Relaxed structures: W3GeSi5

The amount of In in W3GeSi5 was varied, by putting it in place of one Si atom (next to 1 Ge, 4 Si and 5 W) in cells of 27 and 9 atoms. In each cell the atoms and the lattice relaxed.

In substituting for Si (next to 1 Ge, 4 Si and 5 W) in W3GeSi5 (Fmm2), 6.67% In, relaxed in r2SCAN:
27
Lattice="0 0.0014 -7.9618 0 6.898 -3.9821 6.8952 0.0007 -3.9809" pbc="T T T"
Si 6.891 2.336 -13.281
Si 4.597 2.296 -11.924
Si 2.288 4.615 -11.935
Ge 4.597 6.855 -11.93
W 0.005 4.592 -10.606
W 4.597 4.653 -10.65
W 2.29 6.892 -10.627
Si 6.885 0.015 -9.322
Si 2.312 4.558 -9.324
Si 6.882 4.558 -9.324
In 4.597 2.317 -9.241
Si 0.011 4.615 -7.954
Ge 2.292 6.891 -7.981
Si 2.25 2.295 -7.914
Si 4.597 4.65 -7.915
W 0.067 2.316 -6.667
W 4.597 6.831 -6.68
W 2.293 4.592 -6.625
W 0.009 6.892 -6.647
W 4.597 2.308 -6.516
Si 4.597 0.004 -5.322
Si 2.303 2.335 -5.32
Si 4.597 4.566 -5.32
Ge 0.006 6.891 -4
Si 0.049 2.294 -3.933
W 2.232 2.315 -2.686
Si 2.309 0.013 -1.36

In substituting for Si (next to 1 Ge, 4 Si and 5 W) in W3GeSi5 (Fmm2), 6.67% In, relaxed in PBEsol:
27
Lattice="0 0.0013 -7.9665 0 6.8743 -3.9844 6.8717 0.0006 -3.9833" pbc="T T T"
Si 6.868 2.326 -13.286
Si 4.581 2.288 -11.929
Si 2.281 4.599 -11.945
Ge 4.581 6.835 -11.941
W 4.581 4.636 -10.654
W 0.005 4.576 -10.612
W 2.283 6.869 -10.634
Si 6.863 0.013 -9.325
Si 2.302 4.545 -9.325
Si 6.86 4.545 -9.325
In 4.581 2.308 -9.248
Si 0.01 4.598 -7.961
Ge 2.285 6.868 -7.987
Si 2.245 2.287 -7.924
Si 4.581 4.631 -7.925
W 0.066 2.308 -6.669
W 4.581 6.808 -6.683
W 0.008 6.869 -6.651
W 2.286 4.576 -6.629
W 4.581 2.3 -6.522
Si 4.581 0.003 -5.323
Si 2.295 2.324 -5.319
Si 4.581 4.552 -5.319
Ge 0.006 6.868 -4.004
Si 0.045 2.286 -3.941
W 2.224 2.307 -2.686
Si 2.3 0.012 -1.358

In substituting for Si (next to 1 Ge, 4 Si and 5 W) in W3GeSi5 (Fmm2), 20% In, relaxed in r2SCAN:
9
Lattice="-2.3244 0.0018 -4.0872 2.3244 0.0018 -4.0872 -2.3244 -6.9714 0.0031" pbc="T T T"
W -2.324 -4.633 -6.797
Si -2.324 -6.937 -5.492
In 0 -4.624 -5.394
Si 0 -2.261 -4.056
Ge -2.324 -0.05 -4.099
Si -2.324 -4.649 -3.986
W -2.324 -2.257 -2.766
W 0 -0.077 -2.778
Si 0 -2.381 -1.405

In substituting for Si (next to 1 Ge, 4 Si and 5 W) in W3GeSi5 (Fmm2), 20% In, relaxed in PBEsol:
9
Lattice="-2.315 0.0022 -4.0875 2.315 0.0022 -4.0875 -2.315 -6.9425 0.0038" pbc="T T T"
W -2.315 -4.613 -6.798
Si -2.315 -6.91 -5.489
In 0 -4.605 -5.394
Si 0 -2.254 -4.06
Ge -2.315 -0.046 -4.1
Si -2.315 -4.63 -3.989
W -2.315 -2.25 -2.765
W 0 -0.073 -2.776
Si 0 -2.368 -1.4
